Monoclinic HfCo2NiSi4 from first principles

HfCo2NiSi4 was built from HfCo2PdSi4 (Pm; itself made from PdSi by substitution) by replacing Pd by Ni.

How was it computed?
Structure relaxed by PBE in the program VASP. Relaxed separately: the machine-learned potential SevenNet-0.

Computing times, on virtual CPUs of a shared server
Method | k-points | One run
PBE (VASP) | 7×13×6 | 1.7 min on 6 CPUs
r2SCAN (VASP) | 7×13×6 | 4.7 min on 6 CPUs
SevenNet-0 | n/a | under 1 s on 1 CPU
One run is the wall time to compute the 8-atom cell from scratch, at fixed geometry with those k-points, plus any analysis of its bands, orbitals and charges, which differs between methods.

The density of states is a broadened average over interpolated bands, and can be 20% or more from the value at the Fermi level itself. The properties listed below are for a state with no moment on Co or Ni.

Where are the atoms?
The crystal is monoclinic (Pm). Its primitive cell in POSCAR format:
HfCo2NiSi4
1.0
-1.3484 5.717 0
0 0 2.9356
6.3776 0.0542 0
Si Co Ni Hf
4 2 1 1
Direct
0.6958 0 0.0427
0.3593 0.5 0.8456
0.1609 0 0.5034
0.8266 0.5 0.5764
0.5518 0 0.6582
0.964 0.5 0.2544
0.0243 0 0.8551
0.4172 0.5 0.2642

What is known of its stability?
At 0 K, SevenNet-0 finds no imaginary vibration in a supercell of 16 atoms.

What does the calculation predict?
Property | Method and value
Formation energy (eV/atom) | PBE gives −0.366, SevenNet-0 gives −0.468
Volume per atom (Å³) | PBE gives 13.41, SevenNet-0 gives 13.27
Bulk modulus (GPa) | SevenNet-0 gives 152
Density of states at E_F (states/eV per atom) | PBE gives 0.48

It has no band gap in PBE.